Trigonal Ni2AgCuAl6 from first principles

The starting structure is that of Al3Ni2 (P-3m1), with 1/4 of the Ni replaced by Cu and 1/4 of the Ni replaced by Ag in one ordered arrangement.

Our DFT code relaxed the cell in r2SCAN, with our DFT code's soft PAW datasets, plane waves to 500 eV, Gaussian smearing of 0.1 eV. A copy was also relaxed with PBEsol (our DFT code) and the machine-learned potential MACE-MPA-0.

Computing times, on virtual CPUs of a shared AMD EPYC server
Method | k-points | One run
r2SCAN (our DFT code) | 9×9×3 | 53 s on 1 CPU
r2SCAN (VASP) | 9×9×3 | not given
PBEsol (our DFT code) | 9×9×3 | 37 s on 1 CPU
r2SCAN (our DFT code, second run) | 9×9×3 | 40 s on 1 CPU
mBEEF (VASP) | 9×9×3 | not given
HSE06 (our DFT code) | 9×9×3 | 80 s on 6 CPUs
MACE-MPA-0 | n/a | under 1 s on 1 CPU
One run is the wall time to compute the 10-atom cell from scratch, at fixed geometry with those k-points, plus any analysis of its bands, orbitals and charges, which differs between methods.

The properties listed below are for a state with no moment on Ni. The density of states is a broadened average over interpolated bands, and can be 20% or more from the value at the Fermi level itself.

data_Ni2AgCuAl6
_symmetry_space_group_name_H-M 'P3m1'
_symmetry_Int_Tables_number 156
_cell_length_a 4.124
_cell_length_b 4.124
_cell_length_c 10.001
_cell_angle_alpha 90
_cell_angle_beta 90
_cell_angle_gamma 120
loop_
_atom_site_label
_atom_site_fract_x
_atom_site_fract_y
_atom_site_fract_z
Al1 0 0 0.9728
Al2 0.3333 0.6667 0.6688
Al3 0.6667 0.3333 0.8112
Al4 0 0 0.5035
Al5 0.3333 0.6667 0.1943
Al6 0.6667 0.3333 0.3412
Ni1 0.6667 0.3333 0.5765
Ni2 0.3333 0.6667 0.4313
Cu1 0.3333 0.6667 0.9193
Ag1 0.6667 0.3333 0.0812

Formation energy (eV/atom): r2SCAN gives −0.366, PBEsol gives −0.364, MACE-MPA-0 gives −0.331
Volume per atom (Å³): r2SCAN gives 14.73, PBEsol gives 14.66, MACE-MPA-0 gives 15.01
Bulk modulus (GPa): PBEsol gives 124, MACE-MPA-0 gives 112
Density of states at E_F (states/eV per atom): r2SCAN gives 0.18, PBEsol gives 0.20

It has no band gap in r2SCAN. It has none in HSE06 either. The force field EAM has no result, as it relaxes the crystal to another structure.

At 0 K, PBEsol finds no imaginary vibration at the zone centre.